Relaxed structures: Ca4RhGa3

In Ca4RhGa3, every Ga atom was replaced by Al, In or Sn. Each began in the structure of Ca4RhGa3, and the atoms and the lattice relaxed within its symmetry.

Ca4RhGa3 (Pmm2), relaxed in r2SCAN (VASP):
{"group": "Pmm2", "cell": {"a": 4.274, "b": 4.287, "c": 11.036}, "sites": [["Ca", "1a", 0, 0, 0.9982], ["Ca", "1b", 0, 0.5, 0.478], ["Ca", "1c", 0.5, 0, 0.7007], ["Ca", "1d", 0.5, 0.5, 0.2022], ["Ga", "1b", 0, 0.5, 0.7791], ["Ga", "1c", 0.5, 0, 0.4007], ["Ga", "1d", 0.5, 0.5, 0.912], ["Rh", "1a", 0, 0, 0.2897]]}

Ca4RhAl3 (Pmm2), held on the lattice of Ca4RhGa3, relaxed in r2SCAN (VASP):
{"group": "Pmm2", "cell": {"a": 4.273, "b": 4.284, "c": 11.041}, "sites": [["Al", "1b", 0, 0.5, 0.7799], ["Al", "1c", 0.5, 0, 0.3971], ["Al", "1d", 0.5, 0.5, 0.9121], ["Ca", "1a", 0, 0, 0.0053], ["Ca", "1b", 0, 0.5, 0.4776], ["Ca", "1c", 0.5, 0, 0.6957], ["Ca", "1d", 0.5, 0.5, 0.2019], ["Rh", "1a", 0, 0, 0.2909]]}
